Relaxed structures from a DFT study of InGaZnO4 (R3m) with Zr on 6.25% of the Ga sites (7.7×10²⁰ cm⁻³); crystal with Ga and Zn in separate layers, periodic array of neutral dopants, at the undoped r2SCAN lattice

They can include metastable forms, forms that only their symmetry keeps from distorting, and reference structures, such as a clean host or a free molecule. Many lattices were held, and may come from another functional.

A doped cell (15 Ga, 16 In, 64 O, 16 Zn and 1 Zr atoms), relaxed in r2SCAN on the undoped crystal's lattice:
112
Lattice="-6.6213 3.8228 8.5883 6.6213 3.8228 8.5883 0 7.6456 -8.5883" pbc="T T T"
O 0.069 7.685 -6.076
O -0.012 3.838 -4.107
O 1.636 6.693 -4.107
O -3.304 9.539 -4.107
O -0.007 9.539 -4.107
O 3.306 9.554 -4.121
O -1.655 6.69 -4.02
In 0.018 7.656 -2.954
O 0.012 5.727 -1.955
O -1.655 8.615 -1.955
O 1.68 8.615 -1.968
Zn -3.314 5.732 0.014
Zn 0.003 5.732 0.014
Zn -1.655 8.605 0.014
Zn 1.662 8.605 -0.003
O 4.966 10.513 0.425
O 0.004 1.905 0.562
O -1.655 4.769 0.552
O 1.66 4.776 0.554
O 3.318 7.645 0.562
O -3.319 7.65 0.552
O 0.008 7.65 0.552
O -4.969 10.52 0.562
O -1.655 10.518 0.554
O 1.658 10.52 0.562
Ga 0.025 1.966 2.532
O -1.655 2.869 2.507
O 1.67 2.881 2.514
Ga -1.655 4.785 2.527
Ga 1.649 4.782 2.523
O -3.308 5.736 2.494
O -0.003 5.736 2.494
O 3.306 5.715 2.514
Ga -3.305 7.642 2.527
Ga -0.006 7.642 2.527
Ga 3.276 7.597 2.532
O 4.966 8.522 2.512
O -4.965 8.601 2.507
O -1.655 8.598 2.494
O 1.654 8.601 2.507
Ga -4.907 10.507 2.532
Ga -1.655 10.506 2.523
Ga 1.596 10.507 2.532
Zr 4.966 10.513 2.503
O -3.292 11.474 2.514
O -0.019 11.474 2.514
O 3.242 11.508 2.512
O -4.953 4.786 4.471
O -1.655 4.777 4.476
O 1.642 4.786 4.471
O 4.966 4.784 4.467
O -3.312 7.646 4.476
O 0.001 7.646 4.476
O 3.323 7.661 4.481
O -1.655 10.498 4.471
O 1.675 10.516 4.481
O 0.005 13.377 4.467
In 1.652 2.869 5.529
In 3.307 5.736 5.529
In -3.31 11.465 5.529
In 0 11.465 5.529
In -1.655 2.87 5.555
In -3.308 5.735 5.554
In -0.002 5.735 5.554
In -4.963 8.6 5.555
In -1.655 8.599 5.554
In 1.653 8.6 5.555
In 4.966 8.58 5.634
In 3.292 11.479 5.634
O -3.315 3.819 6.605
O 0.005 3.819 6.605
O 3.306 3.825 6.57
O -4.972 6.688 6.605
O -1.655 6.69 6.611
O 1.661 6.688 6.605
O 4.966 6.662 6.621
O -3.312 9.563 6.605
O 0.001 9.563 6.605
O 3.299 9.55 6.633
O -1.655 12.419 6.57
O 1.631 12.438 6.621
Zn -6.568 3.854 8.502
Zn 3.257 3.854 8.502
Zn -1.655 12.362 8.502
Zn -3.303 3.826 8.567
Zn -0.008 3.826 8.567
Zn -4.96 6.695 8.568
Zn -1.655 6.69 8.576
Zn 1.649 6.695 8.568
Zn 4.966 6.682 8.586
Zn -3.312 9.549 8.567
Zn 0.001 9.549 8.567
Zn 1.648 12.428 8.586
O -3.313 5.733 9.141
O 0.003 5.733 9.141
O -1.655 8.605 9.141
O 1.651 8.599 9.143
O 3.306 5.728 9.15
O -0.008 11.468 9.15
Ga -3.304 5.738 11.107
Ga -0.007 5.738 11.107
Ga 3.286 5.788 11.121
O -1.655 6.69 11.094
O 1.641 6.704 11.103
Ga -1.655 8.593 11.107
Ga 1.661 8.605 11.111
O 0.005 9.538 11.103
Ga 0.035 11.42 11.121
In -1.655 6.69 14.114
In 1.658 6.692 14.118
In 0.003 9.559 14.118
O 0.004 7.648 15.158
